Relaxed structures: MgSb2

Films of MgSb2 with (010) faces were cut to different thicknesses. Each has the bulk's composition, and bare surfaces. The in-plane lattice was held at the bulk's, and all atoms relaxed.

The (010) surface of MgSb2 (P21/m), 4.0 Å film, relaxed in PBEsol (VASP):
6
Lattice="8.4369 0.0251 0 -0.2614 4.5697 0 0 0 15.019" pbc="T T F"
Sb 5.266 2.752 6.532
Sb 0.692 0.983 6.685
Mg 2.709 4.006 6.65
Sb 7.484 3.612 8.334
Mg 5.466 0.588 8.369
Sb 2.91 1.843 8.487

The (010) surface of MgSb2 (P21/m), 6.1 Å film, relaxed in PBEsol (VASP):
9
Lattice="8.4369 0.0251 0 -0.2614 4.5697 0 0 0 17.038" pbc="T T F"
Sb 0.516 0.929 6.303
Mg 2.205 3.462 6.515
Sb 5.037 3.33 7.087
Mg 6.443 1.162 8.519
Sb 2.672 1.392 8.519
Sb -0.114 3.585 8.519
Sb 5.037 3.33 9.951
Mg 2.205 3.462 10.523
Sb 0.516 0.929 10.735

The (010) surface of MgSb2 (P21/m), 8.1 Å film, relaxed in PBEsol (VASP):
12
Lattice="8.4369 0.0251 0 -0.2614 4.5697 0 0 0 19.057" pbc="T T F"
Mg 3.305 4.028 6.308
Sb 0.995 0.751 6.532
Sb 5.158 1.855 6.49
Sb 2.933 1.73 8.384
Sb 8.064 3.584 8.453
Mg 5.913 0.623 8.939
Mg 2.263 3.971 10.118
Sb 0.111 1.011 10.604
Sb 5.242 2.865 10.673
Sb 7.18 3.844 12.525
Sb 3.018 2.74 12.567
Mg 4.87 0.567 12.749

The (010) surface of MgSb2 (P21/m), 10.1 Å film, relaxed in PBEsol (VASP):
15
Lattice="8.4369 0.0251 0 -0.2614 4.5697 0 0 0 21.076" pbc="T T F"
Mg 2.877 4.324 6.17
Sb 4.836 2.281 6.514
Sb 0.921 1.559 6.598
Sb 8.041 4.13 8.364
Mg 5.184 4.506 8.496
Sb 2.948 1.65 8.655
Sb 8.294 1.526 10.538
Sb 5.53 2.339 10.538
Mg 1.957 3.786 10.538
Sb 2.948 1.65 12.421
Mg 5.184 4.506 12.58
Sb 8.041 4.13 12.712
Sb 0.921 1.559 14.478
Sb 4.836 2.281 14.562
Mg 2.877 4.324 14.906
